ScRhCu2 (P4/mmm)

This crystal was modelled from ScRhAu2 (P4/mmm) by replacing Au by Cu.

How was it computed?
The geometry is from r2SCAN (our DFT code, 500 eV cutoff) under symmetry constraints. Values from PBEsol (our DFT code) follow a separate relaxation.

Computing times, on virtual CPUs of a shared AMD EPYC server
Method | k-points | One run
r2SCAN (our DFT code) | 9×9×9 | 25 s on 1 CPU
PBEsol (our DFT code) | 9×9×9 | 17 s on 1 CPU
TPSS (Quantum ESPRESSO) | 9×9×9 | not given
TM (VASP) | 9×9×9 | not given
HSE06 (our DFT code) | 7×7×7 | 38 s on 2 CPUs
One run is the wall time to compute the 4-atom cell from scratch, at fixed geometry with those k-points, plus any analysis of its bands, orbitals and charges, which differs between methods.

The plasma energy is the unscreened one, from the bands' slopes on the Fermi surface, which was sampled on a fine grid of its own, and not on the k-mesh. It is not the plasmon's energy, which is shifted by transitions between bands. Among metals that have been measured, Drude fits to optical data mostly come within 10% of such values for simple and noble metals. They are up to about 40% lower for transition metals and their compounds, and lower still for strongly correlated ones. The mean over directions is a root mean square. The resistivity is only the part that phonons cause in a perfect, ordered crystal, by the Boltzmann equation with harmonic phonons and no thermal expansion. In tests, half of 74 compounds measured 1.1 to 2 times r2SCAN's value, or 1.2 to 2.1 times PBEsol's, in part from their defects. A quarter measured more, carbides often several times as much, and a few about a third less than was computed. The mean over directions is the inverse of the mean conductivity, and is near a polycrystal's value.

What does the calculation predict?
Formation energy (eV/atom): r2SCAN gives −0.486, PBEsol gives −0.460
Volume per atom (Å³): r2SCAN gives 13.94, PBEsol gives 13.67
Resistivity from phonons at 300 K (mean over directions), in μΩ cm: r2SCAN gives 11.1, PBEsol gives 10.7
Drude plasma energy (mean over directions), in eV: r2SCAN gives 3.43, PBEsol gives 3.29

It has no band gap in r2SCAN. It has none in HSE06 either.

What is known of its stability?
At 0 K, r2SCAN finds no imaginary vibration in a supercell of 108 atoms.

Where are the atoms?
{"space_group": "P4/mmm (No. 123)", "abc_angstrom": [3.713, 3.713, 4.044], "angles": [90, 90, 90], "sites": [["Sc", "1a", 0, 0, 0], ["Rh", "1c", 0.5, 0.5, 0], ["Cu", "2e", 0, 0.5, 0.5]]}